Computed properties of Hf6TiN7 (R-3m)

The starting structure is that of HfN (Fm-3m), with 1/7 of the Hf replaced by Ti in one ordered arrangement.

Method
Structure relaxed by r2SCAN in our DFT code. Relaxed separately: the machine-learned potential PET-MAD-S 1.6.

Computing times, on virtual CPUs of a shared AMD EPYC server
Method | k-points | One run
r2SCAN (our DFT code) | 12×12×12 | 2.4 min on 6 CPUs
r2SCAN (VASP) | 12×12×12 | not given
rSCAN (VASP) | 12×12×12 | not given
r2SCAN-L (VASP) | 12×12×12 | not given
PET-MAD-S 1.6 | n/a | under 1 s on 1 CPU
PBEsol+DMFT (w2dynamics) | 12×12×12 | not given
One run is the wall time to compute the 14-atom cell from scratch, at fixed geometry with those k-points, plus any analysis of its bands, orbitals and charges, which differs between methods. DMFT's k-points and times are for primitive cells, which can have fewer atoms, and one run covers its bands and all the iterations of its loop.

The density of states is a broadened average over interpolated bands, and can be 20% or more from the value at the Fermi level itself. The k-mesh alone can make changes of about 3% in the density of states, so its trend here is hardly resolved.

Structure
data_Hf6TiN7
_symmetry_space_group_name_H-M 'R-3m'
_symmetry_Int_Tables_number 166
_cell_length_a 3.178
_cell_length_b 3.178
_cell_length_c 54.322
_cell_angle_alpha 90
_cell_angle_beta 90
_cell_angle_gamma 120
loop_
_atom_site_label
_atom_site_fract_x
_atom_site_fract_y
_atom_site_fract_z
N1 0 0 0.3556
N2 0 0 0.0698
N3 0 0 0.2151
N4 0 0 0.5
Ti1 0 0 0
Hf1 0 0 0.288
Hf2 0 0 0.4276
Hf3 0 0 0.1424

Properties
Method | Formation energy (eV/atom) | Bulk modulus (GPa) | Density of states within 0.4 eV of E_F (states/eV per atom)
r2SCAN | −1.881 | n/a | 0.31
PET-MAD-S 1.6 | −1.914 | 231 | n/a

Stability
At 0 K, PET-MAD-S 1.6 finds no imaginary vibration in a supercell of 56 atoms.